Relaxed structures: TaRuO4

Films of TaRuO4 with (110) faces were cut to different thicknesses. Each has the bulk's composition, and bare surfaces. Indices refer to the conventional cell of the ordered crystal (I41md). On the tetragonal axes of the simpler crystal in which Ru and Ta aren't told apart, (110) is of the type {100}. The in-plane lattice was held at the bulk's, and all atoms relaxed.

The (110) surface of TaRuO4 (I41md), 4.8 Å film, spin-polarized, relaxed in r2SCAN:
12
Lattice="5.6142 0.0623 0 -2.5841 4.9846 0 0 0 17.442" pbc="T T F"
O 2.234 2.132 6.398
O -1.99 4.669 6.511
Ta 1.091 1.196 7.484
Ru 2.33 3.741 7.652
O 0.566 3.026 8.296
O 5 0.611 8.593
O 2.193 0.58 8.849
O 3.373 3.057 9.146
Ru -0.477 3.71 9.79
Ta 3.899 1.227 9.958
O 0.817 4.701 10.931
O -0.573 2.101 11.044

The (110) surface of TaRuO4 (I41md), 4.8 Å film, spin-polarized, relaxed in PBEsol:
12
Lattice="5.5929 0 0 -2.629 4.9365 0 0 0 17.442" pbc="T T F"
O 2.306 2.046 6.429
O -1.955 4.586 6.546
Ta 1.065 1.195 7.517
Ru 2.264 3.642 7.64
O 0.508 3 8.331
O 4.843 0.571 8.461
O 2.046 0.571 8.98
O 3.304 3 9.111
Ru -0.532 3.642 9.802
Ta 3.861 1.195 9.925
O 0.841 4.586 10.896
O -0.491 2.046 11.013

The (110) surface of TaRuO4 (I41md), 7.2 Å film, spin-polarized, relaxed in r2SCAN:
18
Lattice="5.6142 0.0623 0 -2.5841 4.9846 0 0 0 19.8395" pbc="T T F"
O 2.094 2.184 6.526
O -2.045 4.742 6.528
Ta 0.96 1.21 7.611
Ru 2.166 3.882 7.594
O 0.484 3.055 8.327
O 4.714 0.788 8.405
O 2.03 0.578 9.05
O 3.302 3.173 8.969
Ta 3.696 1.512 9.92
Ru -0.575 3.686 9.92
O 1.071 4.587 10.79
O -0.267 1.883 10.87
O 2.579 2.07 11.435
O -1.63 4.325 11.513
Ru 0.893 1.213 12.245
Ta 2.132 3.94 12.229
O 5.043 0.413 13.313
O 1.047 2.885 13.312

The (110) surface of TaRuO4 (I41md), 7.2 Å film, spin-polarized, relaxed in PBEsol:
18
Lattice="5.5929 0 0 -2.629 4.9365 0 0 0 19.8395" pbc="T T F"
O 2.036 2.161 6.473
O -2.139 4.709 6.468
Ta 0.927 1.19 7.605
Ru 2.128 3.79 7.605
O 0.443 3.023 8.334
O 4.673 0.721 8.394
O 2 0.542 9.038
O 3.263 3.098 8.955
Ta 3.661 1.44 9.92
Ru -0.612 3.638 9.92
O 1.02 4.488 10.801
O -0.281 1.868 10.884
O 2.55 1.995 11.446
O -1.651 4.28 11.506
Ru 0.863 1.191 12.234
Ta 2.097 3.846 12.235
O 5.061 0.345 13.366
O 1.05 2.794 13.371
